Trigonal WTa2S2Se2Te2 from first principles

This crystal was built from WMo2S2Se2Te2 (P3m1) by rearranging the Se and Te atoms into a pattern of space group P3m1, then replacing Mo by Ta.

Structure relaxed by r2SCAN+rVV10 in our DFT code. Relaxed separately: rVV10 (our DFT code).

Computing times, on virtual CPUs of a shared AMD EPYC server
Method | k-points | One run
r2SCAN+rVV10 (our DFT code) | 12×12×1 | 2.5 min on 2 CPUs
r2SCAN+rVV10 (VASP) | 12×12×1 | not given
rVV10 (our DFT code) | 12×12×1 | 2.6 min on 1 CPU
r2SCAN (our DFT code) | 12×12×1 | 2 min on 2 CPUs
HISS (our DFT code) | 7×7×1 | 2.8 min on 6 CPUs
HSE06 (our DFT code) | 7×7×1 | 2.5 min on 6 CPUs
One run is the wall time to compute the 18-atom cell from scratch, at fixed geometry with those k-points, plus any analysis of its bands, orbitals and charges, which differs between methods.

The formation energy's elemental references include the S8 molecule. The density of states is a broadened average over interpolated bands, and can be 20% or more from the value at the Fermi level itself.

The crystal is trigonal (P3m1). Its primitive cell in extended XYZ format, in Å:
18
Lattice="-1.7018 -2.9476 0 3.4036 0 0 0 0 40.9538" pbc="T T T"
S 1.702 -0.983 1.738
S 1.702 -0.983 22.103
S 1.702 -0.983 19.12
S 1.702 -0.983 39.713
Se 0 0 12.226
Se 1.702 -0.983 5.348
Se 1.702 -0.983 25.808
Se 1.702 -0.983 29.159
Te 0 0 32.472
Te 0 0 15.813
Te 0 0 36.391
Te 1.702 -0.983 8.936
Ta 0 0 6.986
Ta 0 0 27.485
Ta 1.702 -0.983 13.866
Ta 1.702 -0.983 34.432
W 0 0 0.252
W 0 0 20.612

Property | Method and value
Formation energy (eV/atom) | r2SCAN+rVV10 gives −0.654, rVV10 gives −0.519
Volume per atom (Å³) | r2SCAN+rVV10 gives 22.83, rVV10 gives 23.41
Density of states within 0.4 eV of E_F (states/eV per atom) | r2SCAN+rVV10 gives 0.56, rVV10 gives 0.62

It has no band gap in r2SCAN+rVV10, and the states at the Fermi level are mainly Ta d and Te p.